Relaxed structures: CuSbF6

The Cu and Sb atoms of CuSbF6 were arranged in different patterns on the sites that they share. All patterns used one cell of 24 atoms with 6 of these sites, and the atoms and the lattice relaxed.

CuSbF6 (R-3), spin-polarized, relaxed in PBEsol (VASP):
{"group": "R-3", "cell": {"a": 5.67, "c": 13.929}, "sites": [["Cu", "3a", 0, 0, 0], ["F", "18f", 0.0064, 0.5249, 0.2484], ["Sb", "3b", 0, 0, 0.5]]}

CuSbF6 (P3m1), spin-polarized, relaxed in PBEsol (VASP):
{"group": "P3m1", "cell": {"a": 5.752, "c": 14.205}, "sites": [["Cu", "1a", 0, 0, 0.3467], ["Cu", "1b", "1/3", "2/3", 0.0182], ["Cu", "1b", "1/3", "2/3", 0.4706], ["F", "3d", 0.1643, 0.3287, 0.9307], ["F", "3d", 0.165, 0.3301, 0.4115], ["F", "3d", 0.3424, 0.1712, 0.2515], ["F", "3d", 0.3596, 0.1798, 0.7271], ["F", "3d", 0.5047, 0.0095, 0.5713], ["F", "3d", 0.5077, 0.0153, 0.0957], ["Sb", "1a", 0, 0, 0.8522], ["Sb", "1c", "2/3", "1/3", 0.177], ["Sb", "1c", "2/3", "1/3", 0.6436]]}

CuSbF6 (P-3m1), unstable to distortion according to a learned potential, relaxed in PBEsol (VASP):
{"group": "P-3m1", "cell": {"a": 5.658, "c": 15.086}, "sites": [["Cu", "1b", 0, 0, 0.5], ["Cu", "2d", "1/3", "2/3", 0.6242], ["F", "6i", 0.0035, 0.5017, 0.7195], ["F", "6i", 0.1577, 0.3154, 0.0744], ["F", "6i", 0.1605, 0.3209, 0.5705], ["Sb", "1a", 0, 0, 0], ["Sb", "2d", "1/3", "2/3", 0.2115]]}
